Ti3Ag3Ir2 (R-3m)

Ti3Ag3Ir2 was modelled from Mn3Pt (Pm-3m) by replacing Mn by Ti, then making a 1 + 1 superlattice of Ti and Ag (111) planes, then replacing Pt by Ir.

How was it computed?
VASP relaxed the cell in r2SCAN, with PBE PAW potentials (Ti_sv, Ag, Ir), a 450 eV cutoff, Gaussian smearing of 0.1 eV. That geometry also served for the hybrid HSE06 (VASP). A copy was also relaxed with PBEsol (VASP) and the machine-learned potential SevenNet-l3i5.

Computing times, on virtual CPUs of a shared Intel Xeon server
Method | k-points | One run
r2SCAN (VASP) | 8×8×8 | not given
r2SCAN (GPAW) | 8×8×8 | 4.7 min on 8 CPUs
PBEsol (VASP) | 8×8×8 | not given
r2SCAN-L (VASP) | 8×8×8 | not given
LAK (VASP) | 8×8×8 | not given
HSE06 (VASP) | 6×6×6 | not given
HSE12s (VASP) | 6×6×6 | not given
SevenNet-l3i5 | n/a | under 1 s on 1 CPU
PBEsol+DMFT (w2dynamics) | 8×8×8 | not given
One run is the wall time to compute the 8-atom cell from scratch, at fixed geometry with those k-points, plus any analysis of its bands, orbitals and charges, which differs between methods. HSE06 (VASP) takes its exact exchange from every second k-point along each axis. DMFT's k-points and times are for primitive cells, which can have fewer atoms, and one run covers its bands and all the iterations of its loop.

A machine-learned potential finds that this structure, once disturbed, distorts and gains at least 8 meV per atom. HSE06 tends to make a metal's bands too wide and its moments too large, so a GGA is often nearer to measurement. The density of states is a broadened average over interpolated bands, and can be 20% or more from the value at the Fermi level itself.

Where are the atoms?
{"space_group": "R-3m (No. 166, hexagonal axes)", "abc_angstrom": [5.655, 5.655, 13.748], "angles": [90, 90, 120], "sites": [["Ag", "9e", 0, 0.5, 0], ["Ti", "9d", 0, 0.5, 0.5], ["Ir", "3a", 0, 0, 0], ["Ir", "3b", 0, 0, 0.5]]}

What does the calculation predict?
Method | Formation energy (eV/atom) | Volume per atom (Å³) | Bulk modulus (GPa) | Density of states at E_F (states/eV per atom)
r2SCAN | −0.077 | 15.87 | n/a | 0.89
HSE06 | n/a | n/a | n/a | 0.54
PBEsol | −0.082 | 15.43 | n/a | 0.97
SevenNet-l3i5 | −0.092 | 16.20 | 177 | n/a

It has no band gap in r2SCAN. It has none in HSE06 or HSE12s either. Dynamical mean-field theory (PBEsol+DMFT in w2dynamics; U = 3.7 eV and J = 0.57 eV on Ti d) describes the paramagnet at 600 K. Such results depend on U and J. The paramagnet is a Fermi liquid. It has a mass enhancement of 1.2 and no large unscreened d moment.

What is known of its stability?
At 0 K, SevenNet-l3i5 finds it unstable, with imaginary vibration at the zone centre (down to 89i cm⁻¹).